Monoclinic In6PNAs2Sb2 from first principles

This crystal was built from In3PAsSb (Cm; itself made from InAs by substitution) by replacing 50% of the P by N in an ordered pattern.

Method
The geometry is from r2SCAN (VASP, 520 eV cutoff) under symmetry constraints. Values from PBEsol (VASP) and the machine-learned potential PET-MAD-S 1.6 follow a separate relaxation.

Computing times, on virtual CPUs of a shared Intel Xeon server
Method | k-points | One run
r2SCAN (VASP) | 8×4×8 | not given
r2SCAN (GPAW) | 8×4×8 | 45 min on 8 CPUs
PBEsol (VASP) | 8×4×8 | not given
LAK (VASP) | 8×4×8 | not given
HSE06+D3(BJ) (VASP) | 4×2×4 | not given
PET-MAD-S 1.6 | n/a | under 1 s on 1 CPU
One run is the wall time to compute the 12-atom cell from scratch, at fixed geometry with those k-points, plus any analysis of its bands, orbitals and charges, which differs between methods.

The formation energy's elemental references include orthorhombic P.

Properties
Property | Method and value
Formation energy (eV/atom) | r2SCAN gives −0.167, PBEsol gives −0.018, PET-MAD-S 1.6 gives −0.164
Volume per atom (Å³) | r2SCAN gives 27.40, PBEsol gives 26.98, PET-MAD-S 1.6 gives 27.21
Bulk modulus (GPa) | PET-MAD-S 1.6 gives 57

It has no band gap in r2SCAN. Local-orbital vdW-DF in the program SIESTA disagrees on the volume per atom, giving 30.24 Å³.

Stability
At 0 K, PET-MAD-S 1.6 finds no imaginary vibration in a supercell of 24 atoms.

Structure
The crystal is monoclinic (Cm). Its primitive cell in POSCAR format:
In6PNAs2Sb2
1.0
0 4.2431 0
-1.9555 0 8.3797
9.2488 -2.1215 -0.0093
N P As In Sb
1 1 2 6 2
Direct
0.6713 0.845 0.3426
0.3326 0.144 0.6651
0.0072 0.985 0.0145
0.3238 0.6786 0.6477
0.4217 0.9521 0.8433
0.7386 0.6651 0.4773
0.1117 0.8162 0.2235
0.075 0.2812 0.15
0.3972 0.4464 0.7944
0.7492 0.0825 0.4985
0.673 0.3339 0.3459
0.9986 0.52 0.9971